Relaxed structures: CoFe

In CoFe, a fraction x of the Co atoms was replaced by Mn. Every composition used one cell of 6 atoms with 3 of these sites, and the atoms and the lattice relaxed.

CoFe (R-3m), spin-polarized, relaxed in PBEsol (VASP):
{"group": "R-3m", "cell": {"a": 3.957, "c": 4.844}, "sites": [["Co", "3b", 0, 0, 0.5], ["Fe", "3a", 0, 0, 0]]}

MnCo2Fe3 (P-3m1), spin-polarized, relaxed in PBEsol (VASP):
{"group": "P-3m1", "cell": {"a": 3.954, "c": 4.842}, "sites": [["Co", "2d", "1/3", "2/3", 0.1667], ["Fe", "1a", 0, 0, 0], ["Fe", "2d", "1/3", "2/3", 0.6658], ["Mn", "1b", 0, 0, 0.5]]}

MnCo2Fe3 (P-3m1), spin-polarized, relaxed in LDA (GPAW):
{"group": "P-3m1", "cell": {"a": 3.9, "c": 4.784}, "sites": [["Co", "2d", "1/3", "2/3", 0.1652], ["Fe", "1a", 0, 0, 0], ["Fe", "2d", "1/3", "2/3", 0.6632], ["Mn", "1b", 0, 0, 0.5]]}

MnFe (R-3m), spin-polarized, relaxed in PBEsol (VASP):
{"group": "R-3m", "cell": {"a": 3.921, "c": 4.8}, "sites": [["Fe", "3a", 0, 0, 0], ["Mn", "3b", 0, 0, 0.5]]}

MnFe (R-3m), spin-polarized, relaxed in LDA (GPAW):
{"group": "R-3m", "cell": {"a": 3.88, "c": 4.75}, "sites": [["Fe", "3a", 0, 0, 0], ["Mn", "3b", 0, 0, 0.5]]}
